Orthorhombic Zn3Cu from first principles

Zn3Cu was built from Ir3Cu (Pmmm) by replacing Ir by Zn.

The geometry is from r2SCAN (500 eV cutoff) under symmetry constraints. Values from the hybrid HSE06 follow a separate relaxation.

Computing times, on virtual CPUs of a shared AMD EPYC server
Method | k-points | One run
r2SCAN | 15×11×8 | 62 s on 1 CPU
r2SCAN+SOC | 15×11×8 | 1.7 min on 4 CPUs
HSE06 | 12×9×7 | 42 s on 4 CPUs
One run is the wall time to compute the 4-atom cell from scratch, at fixed geometry with those k-points, plus any analysis of its bands, orbitals and charges, which differs between methods.

The plasma energy is the unscreened one, from the bands' slopes on the Fermi surface, which was sampled on a fine grid of its own, and not on the k-mesh. It is not the plasmon's energy, which is shifted by transitions between bands. Among metals that have been measured, Drude fits to optical data mostly come within 10% of such values for simple and noble metals. They are up to about 40% lower for transition metals and their compounds, and lower still for strongly correlated ones. The mean over directions is a root mean square. The resistivity is only the part that phonons cause in a perfect, ordered crystal, by the Boltzmann equation with harmonic phonons and no thermal expansion. In tests, half of 74 compounds measured 1.1 to 2 times r2SCAN's value, or 1.2 to 2.1 times PBEsol's, in part from their defects. A quarter measured more, carbides often several times as much, and a few about a third less than was computed. The mean over directions is the inverse of the mean conductivity, and is near a polycrystal's value. HSE06 tends to make a metal's bands too wide and its moments too large, so a GGA is often nearer to measurement.

The crystal is orthorhombic (Pmmm). Its primitive cell in extended XYZ format, in Å:
4
Lattice="2.7844 0 0 0 3.5195 0 0 0 5.3898" pbc="T T T"
Cu 0 0 2.695
Zn 0 0 0
Zn 1.392 1.76 1.403
Zn 1.392 1.76 3.987

Property | r2SCAN | HSE06
Formation energy (eV/atom) | −0.034 | −0.045
Volume per atom (Å³) | 13.20 | 13.85
Resistivity from phonons at 300 K (mean over directions), in μΩ cm | 5.6 | n/a
Drude plasma energy (mean over directions), in eV | 9.13 | n/a

It has no band gap in r2SCAN. It has none in HSE06 either.

At 0 K, r2SCAN finds no imaginary vibration in a supercell of 160 atoms.